Relaxed structures: PbHfCO

Hydrostatic pressure was applied to PbHfCO. The atoms and the lattice relaxed at each pressure.

PbHfCO (P3m1), at 1.5 GPa, relaxed in rev-vdW-DF2 (VASP):
{"group": "P3m1", "cell": {"a": 3.639, "c": 6.367}, "sites": [["C", "1a", 0, 0, 0.4123], ["Hf", "1b", "1/3", "2/3", 0.5046], ["O", "1b", "1/3", "2/3", 0.8176], ["Pb", "1a", 0, 0, 0.0156]]}

PbHfCO (P3m1), at 3 GPa, relaxed in rev-vdW-DF2 (VASP):
{"group": "P3m1", "cell": {"a": 3.59, "c": 6.425}, "sites": [["C", "1a", 0, 0, 0.4081], ["Hf", "1b", "1/3", "2/3", 0.5058], ["O", "1b", "1/3", "2/3", 0.8143], ["Pb", "1a", 0, 0, 0.0218]]}

PbHfCO (P3m1), at 6 GPa, relaxed in rev-vdW-DF2 (VASP) (doubtful):
{"group": "P3m1", "cell": {"a": 3.533, "c": 6.441}, "sites": [["C", "1a", 0, 0, 0.4044], ["Hf", "1b", "1/3", "2/3", 0.5066], ["O", "1b", "1/3", "2/3", 0.813], ["Pb", "1a", 0, 0, 0.0259]]}
